Relaxed structures: La3FeSb

In La3FeSb, every La atom was replaced by Y, Sm or Lu. Each began in the structure of La3FeSb, and the atoms and the lattice relaxed within its symmetry.

La3FeSb (P4mm), relaxed in LDA (VASP):
{"group": "P4mm", "cell": {"a": 5.113, "c": 5.084}, "sites": [["Fe", "1a", 0, 0, 0.4639], ["La", "1a", 0, 0, 0.9912], ["La", "2c", 0, 0.5, 0.4901], ["Sb", "1b", 0.5, 0.5, 0.9865]]}

La3FeSb (P4mm), relaxed in OFR2 (VASP):
{"group": "P4mm", "cell": {"a": 5.195, "c": 5.135}, "sites": [["Fe", "1a", 0, 0, 0.4605], ["La", "1a", 0, 0, 0.9939], ["La", "2c", 0, 0.5, 0.4909], ["Sb", "1b", 0.5, 0.5, 0.9857]]}

La3FeSb (P4mm), relaxed in HSEsol (our DFT code):
{"group": "P4mm", "cell": {"a": 5.222, "c": 5.087}, "sites": [["Fe", "1a", 0, 0, 0.4369], ["La", "1a", 0, 0, 0.0091], ["La", "2c", 0, 0.5, 0.4939], ["Sb", "1b", 0.5, 0.5, 0.9881]]}

Y3FeSb (Pm-3m), unstable to distortion according to a learned potential, relaxed in LDA (VASP):
{"group": "Pm-3m", "cell": {"a": 4.951}, "sites": [["Fe", "1a", 0, 0, 0], ["Sb", "1b", 0.5, 0.5, 0.5], ["Y", "3d", 0, 0, 0.5]]}

Y3FeSb (Pm-3m), unstable to distortion according to a learned potential, relaxed in r2SCAN (our DFT code):
{"group": "Pm-3m", "cell": {"a": 5.079}, "sites": [["Fe", "1a", 0, 0, 0], ["Sb", "1b", 0.5, 0.5, 0.5], ["Y", "3d", 0, 0, 0.5]]}

Y3FeSb (Pm-3m), unstable to distortion according to a learned potential, relaxed in OFR2 (VASP):
{"group": "Pm-3m", "cell": {"a": 5.036}, "sites": [["Fe", "1a", 0, 0, 0], ["Sb", "1b", 0.5, 0.5, 0.5], ["Y", "3d", 0, 0, 0.5]]}

Y3FeSb (Pm-3m), unstable to distortion according to a learned potential, relaxed in HSE06 (our DFT code):
{"group": "Pm-3m", "cell": {"a": 5.071}, "sites": [["Fe", "1a", 0, 0, 0], ["Sb", "1b", 0.5, 0.5, 0.5], ["Y", "3d", 0, 0, 0.5]]}

Y3FeSb (Pm-3m), unstable to distortion according to a learned potential, relaxed in HSEsol (our DFT code):
{"group": "Pm-3m", "cell": {"a": 5.015}, "sites": [["Fe", "1a", 0, 0, 0], ["Sb", "1b", 0.5, 0.5, 0.5], ["Y", "3d", 0, 0, 0.5]]}

Y3FeSb (started in Pm-3m), unstable to distortion according to a learned potential, relaxed in optB88-vdW (SIESTA):
{"group": "P4/mmm", "cell": {"a": 5.077, "c": 5.084}, "sites": [["Fe", "1a", 0, 0, 0], ["Sb", "1d", 0.5, 0.5, 0.5], ["Y", "1b", 0, 0, 0.5], ["Y", "2f", 0, 0.5, 0]]}

Lu3FeSb (Pm-3m), unstable to distortion according to a learned potential, relaxed in LDA (VASP):
{"group": "Pm-3m", "cell": {"a": 4.86}, "sites": [["Fe", "1a", 0, 0, 0], ["Lu", "3d", 0, 0, 0.5], ["Sb", "1b", 0.5, 0.5, 0.5]]}

Lu3FeSb (Pm-3m), unstable to distortion according to a learned potential, relaxed in r2SCAN (our DFT code):
{"group": "Pm-3m", "cell": {"a": 4.968}, "sites": [["Fe", "1a", 0, 0, 0], ["Lu", "3d", 0, 0, 0.5], ["Sb", "1b", 0.5, 0.5, 0.5]]}

Lu3FeSb (started in Pm-3m), unstable to distortion according to a learned potential, relaxed in OFR2 (VASP):
{"group": "P4/mmm", "cell": {"a": 4.928, "c": 4.927}, "sites": [["Fe", "1a", 0, 0, 0], ["Lu", "1b", 0, 0, 0.5], ["Lu", "2f", 0, 0.5, 0], ["Sb", "1d", 0.5, 0.5, 0.5]]}

Lu3FeSb (started in Pm-3m), unstable to distortion according to a learned potential, relaxed in HSE06 (our DFT code):
{"group": "P4/mmm", "cell": {"a": 5.0, "c": 5.002}, "sites": [["Fe", "1a", 0, 0, 0], ["Lu", "1b", 0, 0, 0.5], ["Lu", "2f", 0, 0.5, 0], ["Sb", "1d", 0.5, 0.5, 0.5]]}

Lu3FeSb (Pm-3m), unstable to distortion according to a learned potential, relaxed in HSEsol (our DFT code):
{"group": "Pm-3m", "cell": {"a": 4.937}, "sites": [["Fe", "1a", 0, 0, 0], ["Lu", "3d", 0, 0, 0.5], ["Sb", "1b", 0.5, 0.5, 0.5]]}

Lu3FeSb (started in Pm-3m), unstable to distortion according to a learned potential, relaxed in optB88-vdW (SIESTA):
{"group": "P4/mmm", "cell": {"a": 4.997, "c": 4.982}, "sites": [["Fe", "1a", 0, 0, 0], ["Lu", "1b", 0, 0, 0.5], ["Lu", "2f", 0, 0.5, 0], ["Sb", "1d", 0.5, 0.5, 0.5]]}

Lu3FeSb (P4/mmm), held on the lattice of La3FeSb, relaxed in PBEsol (our DFT code) (doubtful):
{"group": "P4/mmm", "cell": {"a": 5.179, "c": 5.106}, "sites": [["Fe", "1a", 0, 0, 0], ["Lu", "1b", 0, 0, 0.5], ["Lu", "2f", 0, 0.5, 0], ["Sb", "1d", 0.5, 0.5, 0.5]]}

Lu3FeSb (P4/mmm), held on the lattice of La3FeSb, relaxed in LDA (VASP):
{"group": "P4/mmm", "cell": {"a": 5.113, "c": 5.084}, "sites": [["Fe", "1a", 0, 0, 0], ["Lu", "1b", 0, 0, 0.5], ["Lu", "2f", 0, 0.5, 0], ["Sb", "1d", 0.5, 0.5, 0.5]]}

Lu3FeSb (P4/mmm), held on the lattice of La3FeSb, relaxed in r2SCAN (our DFT code):
{"group": "P4/mmm", "cell": {"a": 5.29, "c": 5.147}, "sites": [["Fe", "1a", 0, 0, 0], ["Lu", "1b", 0, 0, 0.5], ["Lu", "2f", 0, 0.5, 0], ["Sb", "1d", 0.5, 0.5, 0.5]]}

Lu3FeSb (P4/mmm), held on the lattice of La3FeSb, relaxed in OFR2 (VASP):
{"group": "P4/mmm", "cell": {"a": 5.197, "c": 5.135}, "sites": [["Fe", "1a", 0, 0, 0], ["Lu", "1b", 0, 0, 0.5], ["Lu", "2f", 0, 0.5, 0], ["Sb", "1d", 0.5, 0.5, 0.5]]}

Lu3FeSb (P4/mmm), held on the lattice of La3FeSb, relaxed in HSE06 (our DFT code):
{"group": "P4/mmm", "cell": {"a": 5.306, "c": 5.129}, "sites": [["Fe", "1a", 0, 0, 0], ["Lu", "1b", 0, 0, 0.5], ["Lu", "2f", 0, 0.5, 0], ["Sb", "1d", 0.5, 0.5, 0.5]]}

Lu3FeSb (P4/mmm), held on the lattice of La3FeSb, relaxed in HSEsol (our DFT code):
{"group": "P4/mmm", "cell": {"a": 5.221, "c": 5.087}, "sites": [["Fe", "1a", 0, 0, 0], ["Lu", "1b", 0, 0, 0.5], ["Lu", "2f", 0, 0.5, 0], ["Sb", "1d", 0.5, 0.5, 0.5]]}

Lu3FeSb (P4/mmm), held on the lattice of La3FeSb, relaxed in optB88-vdW (SIESTA):
{"group": "P4/mmm", "cell": {"a": 5.263, "c": 5.207}, "sites": [["Fe", "1a", 0, 0, 0], ["Lu", "1b", 0, 0, 0.5], ["Lu", "2f", 0, 0.5, 0], ["Sb", "1d", 0.5, 0.5, 0.5]]}
